Relaxed structures: Cs2PdI2Br4

In Cs2PdI2Br4, one Br atom in 16 was replaced by S, Se or Te. All runs used one cell of 36 atoms, in which the atoms and the lattice relaxed.

Cs2PdI2Br4 (I4/mmm), relaxed in r2SCAN+rVV10:
{"group": "I4/mmm", "cell": {"a": 8.421, "c": 8.9}, "sites": [["Br", "8h", 0.2063, 0.2063, 0], ["Cs", "4d", 0, 0.5, 0.25], ["I", "4e", 0, 0, 0.339], ["Pd", "2a", 0, 0, 0]]}

S substituting for Br in Cs2PdI2Br4 (I4/mmm), 1 in 16, spin-polarized, relaxed in r2SCAN:
{"group": "Imm2", "cell": {"a": 12.147, "b": 18.015, "c": 12.062}, "sites": [["Br", "2a", 0, 0, 0.208], ["Br", "2b", 0, 0.5, 0.2016], ["Br", "2b", 0, 0.5, 0.7939], ["Br", "4c", 0.2027, 0.5, 0.998], ["Br", "4c", 0.2035, 0, 0.9985], ["Br", "4d", 0, 0.2479, 0.2946], ["Br", "4d", 0, 0.252, 0.7022], ["Br", "8e", 0.2027, 0.2493, 0.4987], ["Cs", "8e", 0.2483, 0.3757, 0.2504], ["Cs", "8e", 0.2488, 0.1243, 0.2478], ["I", "4d", 0, 0.0787, 0.5207], ["I", "4d", 0, 0.1699, 0.9941], ["I", "4d", 0, 0.3286, 0.9967], ["I", "4d", 0, 0.4208, 0.4982], ["Pd", "2a", 0, 0, 0.9973], ["Pd", "2b", 0, 0.5, 0.9976], ["Pd", "4d", 0, 0.2498, 0.4987], ["S", "2a", 0, 0, 0.8105]]}

S substituting for Br in Cs2PdI2Br4 (I4/mmm), 1 in 16, spin-polarized, relaxed in PBEsol:
{"group": "Imm2", "cell": {"a": 11.88, "b": 17.597, "c": 11.757}, "sites": [["Br", "2a", 0, 0, 0.2244], ["Br", "2b", 0, 0.5, 0.205], ["Br", "2b", 0, 0.5, 0.7896], ["Br", "4c", 0.206, 0.5, 0.9982], ["Br", "4c", 0.2073, 0, 0.0061], ["Br", "4d", 0, 0.2467, 0.2853], ["Br", "4d", 0, 0.2524, 0.7005], ["Br", "8e", 0.2058, 0.2479, 0.4952], ["Cs", "8e", 0.2448, 0.3757, 0.2517], ["Cs", "8e", 0.249, 0.3753, 0.7478], ["I", "4d", 0, 0.0809, 0.54], ["I", "4d", 0, 0.1629, 0.976], ["I", "4d", 0, 0.3294, 0.9895], ["I", "4d", 0, 0.4177, 0.4981], ["Pd", "2a", 0, 0, 0.0103], ["Pd", "2b", 0, 0.5, 0.9972], ["Pd", "4d", 0, 0.2492, 0.4936], ["S", "2a", 0, 0, 0.8199]]}

S substituting for Br in Cs2PdI2Br4 (I4/mmm), 1 in 16, spin-polarized, relaxed in r2SCAN+rVV10:
{"group": "Imm2", "cell": {"a": 11.931, "b": 17.762, "c": 11.842}, "sites": [["Br", "2a", 0, 0, 0.7881], ["Br", "2b", 0, 0.5, 0.2096], ["Br", "2b", 0, 0.5, 0.7951], ["Br", "4c", 0.2061, 0.5, 0.002], ["Br", "4c", 0.2069, 0, 0.0015], ["Br", "4d", 0, 0.2476, 0.709], ["Br", "4d", 0, 0.2522, 0.2946], ["Br", "8e", 0.2061, 0.2491, 0.5014], ["Cs", "8e", 0.2482, 0.3756, 0.7495], ["Cs", "8e", 0.249, 0.1243, 0.7522], ["I", "4d", 0, 0.0801, 0.4788], ["I", "4d", 0, 0.1682, 0.006], ["I", "4d", 0, 0.3303, 0.0031], ["I", "4d", 0, 0.4192, 0.5018], ["Pd", "2a", 0, 0, 0.0026], ["Pd", "2b", 0, 0.5, 0.0024], ["Pd", "4d", 0, 0.2497, 0.5015], ["S", "2a", 0, 0, 0.1933]]}

Se substituting for Br in Cs2PdI2Br4 (I4/mmm), 1 in 16, relaxed in r2SCAN:
36
Lattice="6.0156 -8.6293 -6.1869 5.9823 8.4459 -5.9635 0.577 0.162 12.371" pbc="T T T"
Cs 10.559 -0.031 -7.571
Br 7.247 -1.803 -7.358
Br 4.792 -1.78 -4.871
Br 4.794 1.715 -4.836
Cs 7.625 4.176 -4.555
Cs 7.639 -4.099 -4.448
I 8.139 -0.008 -4.087
I 4.201 -4.253 -1.997
I 10.415 0.016 -1.908
I 3.986 4.02 -1.708
Cs 4.851 -0.098 -1.58
Br 7.388 6.091 -1.29
Br 7.513 -6.012 -1.195
Br 7.493 2.586 -1.159
Br 7.579 -2.528 -1.117
Se 1.584 1.481 -0.501
Pd 6.24 -4.264 0.001
Pd 6.231 4.334 0.037
Pd 12.363 -0.113 0.165
Br 5.117 -5.996 1.326
Br 5.077 -2.519 1.309
Br 5.064 6.071 1.339
Br 11.079 -1.918 1.434
Br 11.163 1.684 1.398
Br 5.203 2.605 1.448
Cs 7.886 0.028 1.659
I 2.179 0.282 1.749
I 8.669 4.346 2.389
I 8.235 -4.957 2.908
I 4.542 0.179 4.19
Cs 4.891 4.325 4.74
Cs 4.775 -4.057 4.753
Br 7.825 1.88 5.009
Br 7.599 6.796 5.063
Pd 6.604 0.133 6.259
Cs 1.991 -0.063 7.617

Se substituting for Br in Cs2PdI2Br4 (I4/mmm), 1 in 16, relaxed in PBEsol:
36
Lattice="5.8858 -8.4432 -6.0535 5.8444 8.2298 -5.7961 0.5865 0.1862 12.0868" pbc="T T T"
Cs 10.316 -0.023 -7.374
Cs 7.476 4.051 -4.453
Cs 7.454 -4.023 -4.338
I 7.929 -0.014 -4.025
I 4.13 -4.16 -1.935
I 10.188 -0.01 -1.835
I 3.919 3.882 -1.582
Cs 4.734 -0.121 -1.54
Br 7.238 5.968 -1.264
Br 7.396 -5.898 -1.164
Br 7.449 -2.448 -1.096
Br 7.354 2.487 -1.127
Se 1.598 1.541 -0.573
Pd 6.129 -4.17 0.021
Pd 6.123 4.224 0.084
Pd 12.158 -0.074 0.17
Br 4.983 -2.437 1.318
Br 5.059 -5.89 1.38
Br 10.961 1.71 1.388
Br 4.94 5.951 1.356
Br 10.909 -1.869 1.459
Br 5.117 2.508 1.5
Cs 7.778 0.032 1.605
I 2.087 0.231 1.73
I 8.433 4.227 2.326
I 7.977 -4.988 2.96
I 4.417 0.195 4.045
Cs 4.652 -3.925 4.662
Cs 4.812 4.287 4.657
Br 7.638 1.874 4.835
Br 7.659 -1.621 4.861
Br 7.509 6.662 4.938
Pd 6.445 0.142 6.091
Br 5.232 -1.596 7.336
Cs 1.974 -0.083 7.417
Br 5.225 1.871 7.364

Se substituting for Br in Cs2PdI2Br4 (I4/mmm), 1 in 16, relaxed in r2SCAN+rVV10:
36
Lattice="5.8976 -8.4601 -6.0657 5.8734 8.2916 -5.8542 0.5951 0.1533 12.1647" pbc="T T T"
Cs 10.371 -0.033 -7.418
Cs 7.487 4.104 -4.452
Cs 7.493 -4.029 -4.339
I 7.959 -0.017 -4.015
I 4.116 -4.18 -1.945
I 10.234 0.005 -1.834
I 3.953 3.978 -1.682
Cs 4.761 -0.11 -1.529
Br 7.324 6.022 -1.255
Br 7.407 -5.938 -1.161
Br 7.493 -2.462 -1.058
Br 7.399 2.509 -1.14
Se 1.563 1.512 -0.566
Pd 6.139 -4.194 0.041
Pd 6.155 4.264 0.06
Pd 12.173 -0.097 0.193
Br 4.979 -5.924 1.326
Br 4.975 -2.448 1.342
Br 10.985 1.697 1.435
Br 5.097 2.535 1.442
Br 4.972 5.991 1.357
Br 10.915 -1.899 1.483
Cs 7.768 0.031 1.654
I 2.143 0.296 1.693
I 8.476 4.26 2.322
I 8.11 -4.787 2.786
I 4.457 0.173 4.114
Cs 4.737 -4.024 4.681
Cs 4.83 4.245 4.675
Br 7.705 -1.652 4.918
Br 7.707 1.865 4.915
Br 7.536 6.645 4.982
Pd 6.487 0.121 6.161
Br 5.251 -1.625 7.395
Br 5.256 1.861 7.437
Cs 1.958 -0.038 7.539

Te substituting for Br in Cs2PdI2Br4 (I4/mmm), 1 in 16, relaxed in r2SCAN:
36
Lattice="6.031 -8.6514 -6.2028 5.8114 8.46 -6.1493 0.5817 0.0328 12.5864" pbc="T T T"
Cs 10.51 -0.14 -7.618
Br 7.182 -1.817 -7.459
Br 7.189 1.71 -7.457
Pd 5.977 -0.038 -6.198
Br 4.775 -1.791 -4.922
Br 4.726 1.706 -4.933
Br 4.916 -6.954 -4.734
Br 4.616 6.529 -4.615
Cs 7.527 4.14 -4.55
Cs 7.529 -4.235 -4.445
I 8.09 -0.005 -4.191
I 3.953 -4.274 -2.258
I 10.574 0.008 -1.793
I 3.274 3.575 -1.799
Cs 4.725 -0.214 -1.561
Br 7.543 -6.039 -1.17
Br 7.23 5.937 -1.248
Br 7.662 -2.54 -1.07
Br 1.342 -1.827 -1.059
Br 7.371 2.457 -1.13
Pd 6.391 -4.297 0.144
Pd 0.093 -0.101 0.236
Pd 6.204 4.204 0.173
Br 5.018 -6.03 1.226
Br 5.112 -2.552 1.33
Br 4.932 2.471 1.352
Br 4.935 5.951 1.375
Cs 7.891 -0.02 1.791
I 2.209 0.043 2.091
I 8.261 4.218 2.152
I 8.213 -4.546 2.264
I 4.48 0.02 4.332
Te 7.186 -7.019 4.714
Cs 4.747 -3.967 4.8
Cs 4.936 4.219 4.83
Cs 2.072 -0.13 7.551

Te substituting for Br in Cs2PdI2Br4 (I4/mmm), 1 in 16, relaxed in PBEsol:
36
Lattice="5.8955 -8.4571 -6.0635 5.649 8.2488 -6.0126 0.5809 0.03 12.3186" pbc="T T T"
Cs 10.263 -0.145 -7.48
Br 7.043 -1.819 -7.279
Br 7.057 1.682 -7.276
Pd 5.855 -0.052 -6.026
Br 4.608 1.674 -4.775
Br 4.673 -1.791 -4.75
Br 4.791 -6.744 -4.647
Cs 7.33 4.063 -4.464
Br 4.441 6.357 -4.545
Cs 7.345 -4.171 -4.341
I 7.951 0.002 -4.064
I 3.899 -4.189 -2.158
I 10.32 -0.015 -1.738
I 3.231 3.481 -1.711
Cs 4.592 -0.222 -1.51
Br 7.021 5.799 -1.258
Br 7.382 -5.942 -1.161
Br 7.482 -2.459 -1.088
Br 1.333 -1.783 -1.09
Br 7.178 2.352 -1.133
Pd 6.218 -4.205 0.118
Pd 0.09 -0.078 0.2
Pd 6.005 4.079 0.153
Br 4.875 -5.927 1.215
Br 4.966 -2.476 1.324
Br 4.749 2.355 1.336
Br 4.761 5.819 1.352
Cs 7.697 -0.026 1.767
I 2.143 0.007 2.078
I 8.019 4.09 2.096
I 8.001 -4.451 2.195
I 4.406 0.004 4.283
Te 7.119 -6.786 4.595
Cs 4.634 -3.892 4.737
Cs 4.82 4.101 4.726
Cs 2.035 -0.163 7.41

Te substituting for Br in Cs2PdI2Br4 (I4/mmm), 1 in 16, relaxed in r2SCAN+rVV10:
36
Lattice="5.9097 -8.4775 -6.0781 5.7038 8.305 -6.0377 0.6018 0.0239 12.3758" pbc="T T T"
Cs 10.308 -0.118 -7.472
Br 7.061 -1.82 -7.322
Br 7.064 1.702 -7.326
Pd 5.859 -0.043 -6.064
Br 4.668 -1.791 -4.784
Br 4.609 1.697 -4.8
Br 4.783 -6.767 -4.646
Cs 7.39 4.068 -4.471
Br 4.493 6.393 -4.546
Cs 7.393 -4.186 -4.378
I 7.955 0.002 -4.089
I 3.925 -4.196 -2.152
I 10.436 0.057 -1.753
I 3.333 3.594 -1.769
Cs 4.602 -0.183 -1.508
Br 7.08 5.84 -1.257
Br 7.427 -5.951 -1.159
Br 7.528 -2.445 -1.091
Br 1.327 -1.81 -1.092
Br 7.249 2.367 -1.12
Pd 6.269 -4.202 0.136
Pd 0.09 -0.087 0.213
Pd 6.074 4.11 0.177
Br 4.935 -5.935 1.256
Br 4.998 -2.467 1.34
Br 4.846 2.38 1.396
Br 4.815 5.859 1.383
Cs 7.761 -0.032 1.772
I 2.157 0.019 2.074
I 8.118 4.126 2.142
I 8.102 -4.412 2.21
I 4.42 -0.001 4.302
Te 7.175 -6.814 4.66
Cs 4.655 -3.929 4.745
Cs 4.851 4.142 4.765
Cs 2.023 -0.154 7.451
